Relaxed structures: Pb8S5Se3

In Pb8S5Se3, one Se atom in 6 (site 1 of 2) was replaced by P, Br or Te. All runs used one cell of 32 atoms, in which the atoms and the lattice relaxed.

Pb8S5Se3 (P2/m), relaxed in r2SCAN:
{"group": "P2/m", "cell": {"a": 7.42, "b": 8.551, "c": 7.42, "beta": 109.64}, "sites": [["Pb", "2m", 0.2519, 0, 0.2611], ["Pb", "2n", 0.2578, 0.5, 0.2541], ["Pb", "4o", 0.2498, 0.2538, 0.7439], ["S", "1c", 0, 0, 0.5], ["S", "1e", 0.5, 0.5, 0], ["S", "1f", 0, 0.5, 0.5], ["S", "2l", 0.5, 0.2507, 0.5], ["Se", "1d", 0.5, 0, 0], ["Se", "2i", 0, 0.2502, 0]]}

Pb8S5Se3 (P2/m), relaxed in PBEsol:
{"group": "P2/m", "cell": {"a": 7.332, "b": 8.447, "c": 7.333, "beta": 109.68}, "sites": [["Pb", "2m", 0.2614, 0, 0.2521], ["Pb", "2n", 0.2545, 0.5, 0.2578], ["Pb", "4o", 0.2563, 0.2539, 0.7501], ["S", "1d", 0.5, 0, 0], ["S", "1e", 0.5, 0.5, 0], ["S", "1f", 0, 0.5, 0.5], ["S", "2l", 0.5, 0.2506, 0.5], ["Se", "1c", 0, 0, 0.5], ["Se", "2i", 0, 0.2501, 0]]}

Pb8S5Se3 (P2/m), relaxed in HSE12:
{"group": "P2/m", "cell": {"a": 7.408, "b": 8.535, "c": 7.408, "beta": 109.66}, "sites": [["Pb", "2m", 0.2518, 0, 0.261], ["Pb", "2n", 0.2579, 0.5, 0.2541], ["Pb", "4o", 0.2498, 0.2538, 0.744], ["S", "1c", 0, 0, 0.5], ["S", "1e", 0.5, 0.5, 0], ["S", "1f", 0, 0.5, 0.5], ["S", "2l", 0.5, 0.2507, 0.5], ["Se", "1d", 0.5, 0, 0], ["Se", "2i", 0, 0.2502, 0]]}

P substituting for Se (site 1 of 2) in Pb8S5Se3 (P2/m), 1 in 6, spin-polarized, relaxed in r2SCAN:
32
Lattice="4.9006 0 6.9507 0 8.5152 0 -9.8462 0 6.9827" pbc="T T T"
P 0 2.132 0
Se 0 6.385 0
Pb 1.176 0.073 1.75
Pb -2.386 2.173 1.7
Pb -2.475 6.36 1.795
S -4.923 2.133 3.491
S 2.45 2.133 3.475
S -1.25 4.259 3.494
S -4.923 6.382 3.491
S 2.45 6.381 3.475
S -1.232 8.493 3.491
Pb -3.681 0.007 5.142
Pb 0.039 6.365 5.137
Pb 0.003 2.167 5.179
Pb 3.661 4.194 5.244
Pb -3.743 4.25 5.191
Se -6.161 0.003 6.971
Se 1.216 0.003 6.963
Se -2.473 2.13 6.967
S -6.178 4.234 6.974
S 1.232 4.234 6.96
Se -2.473 6.382 6.967
Pb -8.607 4.194 8.69
Pb -1.203 4.25 8.742
Pb -1.265 0.007 8.792
Pb -4.949 2.167 8.755
Pb -4.985 6.365 8.797
S -3.696 4.259 10.439
S -3.714 8.493 10.442
Pb -2.471 6.36 12.139
Pb -6.121 0.073 12.184
Pb -2.559 2.173 12.234

P substituting for Se (site 1 of 2) in Pb8S5Se3 (P2/m), 1 in 6, spin-polarized, relaxed in PBEsol:
32
Lattice="4.8506 0 6.8568 0 8.4062 0 -9.7541 0 6.8941" pbc="T T T"
P 0 2.106 0
Se 0 6.307 0
Pb 1.165 0.071 1.728
Pb -2.351 2.131 1.69
Pb -2.454 6.271 1.769
S -4.877 2.115 3.447
S 2.425 2.108 3.428
S -1.237 4.202 3.44
S -4.877 6.301 3.447
S 2.425 6.304 3.428
S -1.223 8.402 3.434
Pb -3.649 0.008 5.071
Pb 0.002 2.134 5.107
Pb -3.716 4.192 5.123
Pb 0.044 6.269 5.077
Pb 3.631 4.139 5.168
Se -2.452 2.102 6.875
S -6.106 4.2 6.889
S 1.203 4.2 6.862
Se -2.452 6.31 6.875
Se -6.092 8.404 6.883
Se 1.188 8.404 6.868
Pb -4.906 2.134 8.644
Pb -8.534 4.139 8.582
Pb -1.188 4.192 8.628
Pb -1.255 0.008 8.68
Pb -4.948 6.269 8.674
S -3.667 4.202 10.311
S -3.681 8.402 10.317
Pb -6.069 0.071 12.023
Pb -2.449 6.271 11.982
Pb -2.552 2.131 12.06

Br substituting for Se (site 1 of 2) in Pb8S5Se3 (P2/m), 1 in 6, relaxed in r2SCAN:
32
Lattice="4.95 0 7.0242 0 8.572 0 -9.9347 0 7.0487" pbc="T T T"
Br 0 2.145 0
Se 0 6.436 0
Pb -2.506 6.391 1.799
Pb -2.6 2.135 1.917
Pb 1.241 8.497 1.915
S -1.289 0.067 3.469
S -4.967 2.128 3.524
S 2.475 2.156 3.512
S -1.33 4.269 3.55
S -4.967 6.429 3.524
S 2.475 6.425 3.512
Pb -0.005 2.17 5.226
Pb -3.721 4.294 5.225
Pb 3.559 4.362 5.214
Pb -3.732 8.546 5.234
Pb -0.038 6.363 5.286
S 1.248 4.35 6.932
Se -2.492 2.145 7.036
Se -2.492 6.416 7.036
Se 1.228 8.564 7.01
S -6.232 4.35 7.14
Se -6.213 8.564 7.063
Pb -4.98 2.17 8.846
Pb -1.264 4.294 8.847
Pb -4.947 6.363 8.787
Pb -1.252 8.546 8.839
Pb -8.544 4.362 8.859
S -3.655 4.269 10.523
S -3.696 0.067 10.604
Pb -2.384 2.135 12.156
Pb -6.225 8.497 12.158
Pb -2.478 6.391 12.274

Br substituting for Se (site 1 of 2) in Pb8S5Se3 (P2/m), 1 in 6, relaxed in PBEsol:
32
Lattice="4.9054 0 6.9448 0 8.4363 0 -9.8105 0 6.9447" pbc="T T T"
Br 0 2.098 0
Se 0 6.323 0
Pb -2.47 6.294 1.785
Pb -2.574 2.145 1.864
Pb 1.244 8.362 1.884
S -1.228 0.006 3.473
S -4.905 2.118 3.472
S 2.453 2.11 3.472
S -1.223 4.22 3.473
S -4.905 6.323 3.472
S 2.453 6.311 3.472
Pb 3.588 4.28 5.125
Pb -3.664 8.422 5.143
Pb 0.011 2.143 5.17
Pb -3.718 4.234 5.188
Pb -0.032 6.293 5.203
Se -6.145 0.008 6.945
Se 1.24 0.008 6.945
Se -2.453 2.111 6.945
S -6.136 4.22 6.945
S 1.231 4.22 6.945
Se -2.453 6.33 6.945
Pb -4.916 2.143 8.719
Pb -1.187 4.234 8.701
Pb -4.873 6.293 8.686
Pb -1.241 8.422 8.746
Pb -8.493 4.28 8.765
S -3.677 0.006 10.416
S -3.683 4.22 10.416
Pb -2.331 2.145 12.025
Pb -6.149 8.362 12.005
Pb -2.435 6.294 12.105

Te substituting for Se (site 1 of 2) in Pb8S5Se3 (P2/m), 1 in 6, relaxed in r2SCAN:
32
Lattice="4.9556 0 7.0058 0 8.5832 0 -9.9439 0 7.0289" pbc="T T T"
Te 0 2.141 0
Se 0 6.435 0
Pb -2.492 6.413 1.802
Pb -2.561 2.172 1.856
Pb 1.241 8.535 1.882
S -4.972 2.146 3.514
S 2.478 2.153 3.503
S -1.289 4.295 3.535
S -4.972 6.433 3.514
S 2.478 6.428 3.503
S -1.265 8.581 3.503
Pb 0.012 2.185 5.22
Pb -3.75 4.297 5.223
Pb 3.605 4.34 5.211
Pb -0.01 6.398 5.239
Pb -3.727 8.578 5.199
Se -2.494 2.148 7.017
S 1.233 4.299 6.978
Se -2.494 6.433 7.017
Se -6.21 8.58 7.027
Se 1.222 8.58 7.008
S -6.221 4.299 7.056
Pb -5 2.185 8.815
Pb -8.593 4.34 8.823
Pb -1.238 4.297 8.812
Pb -4.978 6.398 8.796
Pb -1.261 8.578 8.836
S -3.7 4.295 10.499
S -3.724 8.581 10.532
Pb -2.427 2.172 12.178
Pb -2.496 6.413 12.233
Pb -6.229 8.535 12.152

Te substituting for Se (site 1 of 2) in Pb8S5Se3 (P2/m), 1 in 6, relaxed in PBEsol:
32
Lattice="4.8953 0 6.921 0 8.4811 0 -9.8278 0 6.9472" pbc="T T T"
Te 0 2.106 0
Se 0 6.359 0
Pb -2.537 2.163 1.827
Pb -2.466 6.339 1.78
Pb 1.234 8.434 1.86
S -4.914 2.115 3.474
S 2.448 2.125 3.46
S -1.238 4.241 3.477
S 2.448 6.344 3.46
S -4.914 6.357 3.474
S -1.247 8.471 3.475
Pb 3.591 4.288 5.128
Pb -3.681 8.478 5.13
Pb 0.01 2.162 5.154
Pb -3.728 4.247 5.175
Pb -0.012 6.333 5.166
Se -2.466 2.122 6.934
S -6.135 4.238 6.942
S 1.203 4.238 6.926
Se -2.466 6.353 6.934
Se -6.15 8.477 6.943
Se 1.217 8.477 6.926
Pb -4.942 2.162 8.715
Pb -1.204 4.247 8.693
Pb -8.523 4.288 8.74
Pb -4.92 6.333 8.702
Pb -1.251 8.478 8.738
S -3.695 4.241 10.391
S -3.686 8.471 10.393
Pb -2.396 2.163 12.041
Pb -6.167 8.434 12.008
Pb -2.466 6.339 12.088

Te substituting for Se (site 1 of 2) in Pb8S5Se3 (P2/m), 1 in 6, relaxed in HSE12:
32
Lattice="4.9535 0 7.0367 0 8.569 0 -9.9341 0 7.056" pbc="T T T"
Te 0 2.16 0
Se 0 6.444 0
Pb -2.478 6.46 1.828
Pb -2.543 2.1 1.889
Pb 1.232 8.523 1.879
S -1.334 8.565 3.418
S -4.967 2.103 3.528
S 2.477 2.167 3.518
S 2.477 6.44 3.518
S -4.967 6.457 3.528
S -1.335 4.28 3.602
Pb -3.696 4.28 5.22
Pb 3.572 4.334 5.238
Pb -3.747 8.554 5.225
Pb 0.029 2.234 5.261
Pb 0.006 6.339 5.281
S 1.214 4.295 6.864
Se -2.49 2.163 7.046
Se -2.49 6.401 7.046
Se -6.207 8.561 7.05
Se 1.226 8.561 7.043
S -6.195 4.295 7.229
Pb -5.009 2.234 8.832
Pb -4.987 6.339 8.811
Pb -8.553 4.334 8.855
Pb -1.285 4.28 8.872
Pb -1.234 8.554 8.868
S -3.645 4.28 10.491
S -3.647 8.565 10.675
Pb -2.438 2.1 12.204
Pb -6.213 8.523 12.213
Pb -2.503 6.46 12.264
